ScV2CoH6 (Amm2)

The starting structure is that of ZrCoH3 (Cmcm), with Zr replaced by equal parts of Sc and V and half of the Co replaced by V in one ordered arrangement.

Structure relaxed by LDA in a DFT program. Also run on that structure: r2SCAN+rVV10. Relaxed separately: the machine-learned potential PET-OMat-S.

Computing times, on virtual CPUs of a shared Intel Xeon (Granite Rapids) server
Method | k-points | One run
LDA | 7×10×10 | 50 s on 2 CPUs
r2SCAN+rVV10 | 7×10×10 | 91 s on 1 CPU
PET-OMat-S | n/a | under 1 s on 1 CPU
One run is the wall time to compute the 10-atom cell from scratch, at fixed geometry with those k-points, plus any analysis of its bands, orbitals and charges, which differs between methods.

A machine-learned potential finds that this structure, once disturbed, distorts and gains at least 56 meV per atom. The density of states is a broadened average over interpolated bands, and can be 20% or more from the value at the Fermi level itself. The properties listed below are for a state with no moment on Co.

Method | Formation energy (eV/atom) | Volume per atom (Å³) | Density of states at E_F (states/eV per atom)
LDA | −0.349 | 7.04 | 0.50
PET-OMat-S | −0.176 | 7.58 | n/a
r2SCAN+rVV10 | n/a | n/a | 0.43

It has no band gap in LDA, and the states at the Fermi level are mainly V d and Co d.

At 0 K, PET-OMat-S finds it unstable, with imaginary vibration at the zone centre (down to 384i cm⁻¹).

data_ScV2CoH6
_symmetry_space_group_name_H-M 'Amm2'
_symmetry_Int_Tables_number 38
_cell_length_a 4.346
_cell_length_b 3.118
_cell_length_c 10.387
_cell_angle_alpha 90
_cell_angle_beta 90
_cell_angle_gamma 90
loop_
_atom_site_label
_atom_site_fract_x
_atom_site_fract_y
_atom_site_fract_z
H1 0.5 0 0.5169
H2 0.2067 0 0.1863
H3 0.2142 0 0.8144
H4 0 0 0.4738
Sc1 0.5 0 0.3368
V1 0.5 0 0.0726
V2 0 0 0.6593
Co1 0 0 0.9392